Relaxed structures: Li2CaPbCl6

One point defect at a time was put into Li2CaPbCl6: Ca-on-Li antisite (site 2 of 2); Pb-on-Li antisite (site 2 of 2). The perfect cell has 30 atoms. Its lattice was held, and the atoms relaxed.

A neutral Ca-on-Li antisite (site 2 of 2) in Li2CaPbCl6 (R3), 30-atom cell, spin-polarized, relaxed in HSE06:
30
Lattice="-3.4125 5.9107 0 3.4125 5.9107 0 0 0 -18.3256" pbc="T T T"
Li 0 0 -18.234
Cl -0.92 2.025 -17.127
Cl 2.119 4.101 -17.127
Cl -1.199 5.695 -17.127
Ca 0 7.881 -15.921
Li 0 3.94 -15.216
Cl 0.534 5.964 -14.036
Cl -1.928 8.377 -14.036
Cl 1.393 9.302 -14.036
Pb 0 0 -13.869
Li 0 7.881 -12.265
Cl -1.079 6.091 -10.844
Cl 2.089 7.841 -10.844
Cl -1.011 9.71 -10.844
Ca 0 3.94 -9.714
Ca 0 0 -9.56
Cl 0.705 2.035 -7.815
Cl -2.002 4.283 -7.815
Cl 1.297 5.503 -7.815
Pb 0 7.881 -6.716
Li 0 3.94 -5.953
Cl -0.903 5.948 -4.814
Cl 2.126 8.065 -4.814
Cl -1.223 9.63 -4.814
Ca 0 0 -3.64
Li 0 7.881 -2.885
Cl 1.401 6.243 -1.824
Cl -2.118 7.486 -1.824
Cl 0.718 9.913 -1.824
Pb 0 3.94 -0.719

A neutral Ca-on-Li antisite (site 2 of 2) in Li2CaPbCl6 (R3), 30-atom cell, spin-polarized, relaxed in PBEsol:
30
Lattice="-3.3643 5.8271 0 3.3643 5.8271 0 0 0 -17.8754" pbc="T T T"
Li 0 0 -17.858
Cl -0.861 2 -16.659
Cl 2.063 4.081 -16.659
Cl -1.201 5.573 -16.659
Ca 0 7.769 -15.538
Li 0 3.885 -14.973
Cl 0.528 5.871 -13.662
Cl -1.908 8.261 -13.662
Cl 1.38 9.176 -13.662
Pb 0 0 -13.505
Li 0 7.769 -12.026
Cl -1.038 6.03 -10.57
Cl 2.025 7.74 -10.57
Cl -0.987 9.538 -10.57
Ca 0 3.885 -9.469
Ca 0 0 -9.363
Cl 0.641 1.99 -7.58
Cl -1.961 4.277 -7.58
Cl 1.32 5.387 -7.58
Pb 0 7.769 -6.622
Li 0 3.885 -5.843
Cl -0.851 5.88 -4.667
Cl 2.062 7.977 -4.667
Cl -1.211 9.451 -4.667
Ca 0 0 -3.565
Li 0 7.769 -2.941
Cl 1.4 6.196 -1.745
Cl -2.062 7.344 -1.745
Cl 0.662 9.768 -1.745
Pb 0 3.885 -0.747

A neutral Ca-on-Li antisite (site 2 of 2) in Li2CaPbCl6 (R3), 30-atom cell, spin-polarized, relaxed in r2SCAN:
30
Lattice="-3.3991 5.8873 0 3.3991 5.8873 0 0 0 -18.0874" pbc="T T T"
Li 0 0 -18.044
Cl -0.895 2.025 -16.887
Cl 2.093 4.1 -16.887
Cl -1.198 5.65 -16.887
Ca 0 7.85 -15.723
Li 0 3.925 -15.098
Cl 0.527 5.932 -13.834
Cl -1.924 8.352 -13.834
Cl 1.397 9.265 -13.834
Pb 0 0 -13.663
Li 0 7.85 -12.153
Cl -1.05 6.087 -10.686
Cl 2.052 7.822 -10.686
Cl -1.002 9.64 -10.686
Ca 0 3.925 -9.574
Ca 0 0 -9.464
Cl 0.659 2.011 -7.679
Cl -1.987 4.311 -7.679
Cl 1.328 5.453 -7.679
Pb 0 7.85 -6.693
Li 0 3.925 -5.886
Cl -0.876 5.937 -4.734
Cl 2.094 8.047 -4.734
Cl -1.218 9.565 -4.734
Ca 0 0 -3.604
Li 0 7.85 -2.933
Cl 1.407 6.252 -1.777
Cl -2.088 7.43 -1.777
Cl 0.681 9.867 -1.777
Pb 0 3.925 -0.757

A neutral Pb-on-Li antisite (site 2 of 2) in Li2CaPbCl6 (R3), 30-atom cell, spin-polarized, relaxed in HSE06:
30
Lattice="-3.4125 5.9107 0 3.4125 5.9107 0 0 0 -18.3256" pbc="T T T"
Li 3.397 5.916 -18.321
Cl -0.898 2.019 -17.073
Cl 2.094 4.146 -17.072
Cl -1.243 5.672 -17.072
Ca -0.016 7.886 -15.994
Li -0.017 3.947 -15.317
Cl 0.606 5.984 -14.096
Cl -1.978 8.297 -14.1
Cl 1.318 9.379 -14.097
Pb 3.395 5.917 -13.588
Li -0.017 7.889 -12.337
Cl -0.776 6.021 -10.936
Cl 1.983 8.169 -10.938
Cl -1.262 9.488 -10.948
Pb 3.396 5.92 -10.082
Ca -0.015 3.95 -9.436
Cl 0.718 2.012 -7.71
Cl -2.058 4.283 -7.707
Cl 1.298 5.548 -7.706
Pb -0.013 7.887 -6.675
Li -0.013 3.946 -5.901
Cl -0.897 5.954 -4.69
Cl 2.103 8.087 -4.69
Cl -1.245 9.617 -4.69
Ca 3.399 5.916 -3.62
Li -0.015 7.885 -2.952
Cl 1.393 6.251 -1.749
Cl -2.133 7.484 -1.748
Cl 0.697 9.921 -1.748
Pb -0.015 3.945 -0.729

A neutral Pb-on-Li antisite (site 2 of 2) in Li2CaPbCl6 (R3), 30-atom cell, spin-polarized, relaxed in PBEsol:
30
Lattice="-3.3643 5.8271 0 3.3643 5.8271 0 0 0 -17.8754" pbc="T T T"
Cl -0.847 1.996 -16.635
Cl 2.044 4.122 -16.636
Cl -1.244 5.565 -16.636
Ca -0.015 7.78 -15.641
Li -0.013 3.893 -15.019
Cl 0.592 5.901 -13.751
Cl -1.939 8.199 -13.741
Cl 1.311 9.241 -13.748
Pb 3.353 5.837 -13.281
Li -0.013 7.774 -12.094
Cl -0.739 5.932 -10.669
Cl 1.94 8.057 -10.668
Cl -1.228 9.302 -10.636
Pb 3.352 5.827 -9.829
Ca -0.016 3.885 -9.189
Cl 0.644 1.953 -7.458
Cl -2.024 4.281 -7.464
Cl 1.324 5.434 -7.467
Pb -0.019 7.775 -6.555
Li -0.018 3.891 -5.787
Cl -0.853 5.877 -4.551
Cl 2.042 8.004 -4.55
Cl -1.244 9.45 -4.552
Ca 3.346 5.836 -3.554
Li -0.017 7.779 -2.941
Cl 1.384 6.204 -1.68
Cl -2.082 7.353 -1.682
Cl 0.646 9.78 -1.68
Pb -0.017 3.894 -0.761
Li 3.348 5.837 -0.026

A neutral Pb-on-Li antisite (site 2 of 2) in Li2CaPbCl6 (R3), 30-atom cell, spin-polarized, relaxed in r2SCAN:
30
Lattice="-3.3991 5.8873 0 3.3991 5.8873 0 0 0 -18.0874" pbc="T T T"
Cl -0.873 2.016 -16.845
Cl 2.073 4.149 -16.845
Cl -1.247 5.635 -16.845
Ca -0.015 7.859 -15.813
Li -0.014 3.933 -15.167
Cl 0.594 5.958 -13.909
Cl -1.963 8.283 -13.904
Cl 1.327 9.335 -13.908
Pb 3.385 5.895 -13.46
Li -0.014 7.854 -12.203
Cl -0.743 5.996 -10.776
Cl 1.958 8.149 -10.776
Cl -1.252 9.406 -10.762
Pb 3.385 5.89 -9.978
Ca -0.016 3.928 -9.286
Cl 0.665 1.976 -7.562
Cl -2.05 4.316 -7.566
Cl 1.334 5.499 -7.566
Pb -0.017 7.856 -6.641
Li -0.016 3.931 -5.829
Cl -0.874 5.937 -4.616
Cl 2.073 8.075 -4.616
Cl -1.25 9.559 -4.616
Ca 3.382 5.895 -3.593
Li -0.016 7.858 -2.956
Cl 1.394 6.26 -1.708
Cl -2.106 7.436 -1.71
Cl 0.663 9.878 -1.708
Pb -0.016 3.933 -0.774
Li 3.383 5.896 -0.011
